Computed properties of Sn2PbSiO8 (I-4m2)

Sn2PbSiO8 was built from ZrSiO4 (I41/amd) by replacing 50% of the Si by Pb in an ordered pattern, then replacing Zr by Sn.

PBEsol: plane-wave DFT (VASP), gave the structure
HSE06@PBE: hybrid DFT (GPAW), at the PBEsol geometry
MACE-MPA-0: machine-learned potential, relaxed for itself

Computing times, on virtual CPUs of a shared server
Method | k-points | One run
PBEsol (VASP) | 5×5×5 | not given
r2SCAN (VASP) | 5×5×5 | not given
HSE06@PBE (GPAW) | 3×3×3 | 3.2 min on 4 CPUs
MACE-MPA-0 | n/a | under 1 s on 1 CPU
One run is the wall time to compute the 12-atom cell from scratch, at fixed geometry with those k-points, plus any analysis of its bands, orbitals and charges, which differs between methods.

A machine-learned potential finds that this structure, once disturbed, distorts and gains at least 62 meV per atom. Spin-orbit coupling is left out of the properties listed below, though the crystal holds Pb.

The crystal is tetragonal (I-4m2). Its primitive cell in POSCAR format:
Sn2PbSiO8
1.0
-3.3179 3.3179 3.3213
3.3179 -3.3179 3.3213
3.3179 3.3179 -3.3213
O Pb Si Sn
8 1 1 2
Direct
0.0711 0.2682 0.8028
0.0791 0.7619 0.6828
0.0791 0.3963 0.3172
0.4654 0.2682 0.1972
0.7318 0.5346 0.8028
0.6037 0.9209 0.6828
0.2381 0.9209 0.3172
0.7318 0.9289 0.1972
0.5 0.5 0
0.25 0.75 0.5
0 0 0
0.75 0.25 0.5

Si has 4 O at 1.66 Å; Sn has 8 O at 2.01 to 2.50 Å; Pb has 4 O at 2.02 Å.

At 0 K, MACE-MPA-0 finds it unstable, with imaginary vibration at the zone centre (down to 101i cm⁻¹).

Band gap (eV): PBEsol gives 0.21, HSE06@PBE gives 1.78
Formation energy (eV/atom): PBEsol gives −1.573, MACE-MPA-0 gives −1.627
Volume per atom (Å³): PBEsol gives 12.19, MACE-MPA-0 gives 12.69

The PBEsol gap is so narrow that the bands may be crossed or inverted.